Crystal record: Ti3NbO8 (Cm)

This crystal was derived from Ti3VO8 (Cm; itself made from TiO2 by substitution) by replacing V by Nb.

How was it computed?
PBE: plane-wave DFT (VASP), gave the structure
MACE-MPA-0: machine-learned potential, relaxed for itself

Computing times, on virtual CPUs of a shared server
Method | k-points | One run
PBE (VASP) | 9×9×5 | 3.3 min on 16 CPUs
MACE-MPA-0 | n/a | under 1 s on 1 CPU
One run is the wall time to compute the 12-atom cell from scratch, at fixed geometry with those k-points, plus any analysis of its bands, orbitals and charges, which differs between methods.

The density of states is a broadened average over interpolated bands, and can be 20% or more from the value at the Fermi level itself. The orbitals' densities at the program's own Fermi level add up to more than the PBE density of states. Two such values in three are over 10% too low, and some by half. PBE often misses the gap of magnetic compounds like this one. The spins were started parallel, and another order may lie lower.

Where are the atoms?
The crystal is monoclinic (Cm). Its primitive cell in fractional coordinates:
a, b, c = 6.457, 6.457, 6.704 Å; α, β, γ = 105.96°, 105.96°, 34.57°
O 0.0596 0.0596 0.3659
O 0.6309 0.6309 0.687
O 0.1387 0.1387 0.9995
O 0.9414 0.9414 0.634
O 0.7355 0.7355 0.3474
O 0.8638 0.8638 0.0011
O 0.2647 0.2647 0.6588
O 0.3634 0.3634 0.3026
Ti 0.1014 0.1014 0.7087
Ti 0.1959 0.1959 0.2754
Ti 0.902 0.902 0.3002
Nb 0.8025 0.8025 0.7194

What is known of its stability?
At 0 K, MACE-MPA-0 finds no imaginary vibration at the zone centre.

What does the calculation predict?
Formation energy (eV/atom): PBE gives −2.943
Spin moment per atom (μB): PBE gives 0.02
Volume per atom (Å³): PBE gives 12.65, MACE-MPA-0 gives 12.84
Bulk modulus (GPa): MACE-MPA-0 gives 150
Density of states within 0.4 eV of E_F (states/eV per atom): PBE gives 0.36

It has no band gap in PBE, and the states at the Fermi level are mainly Ti d and Nb d.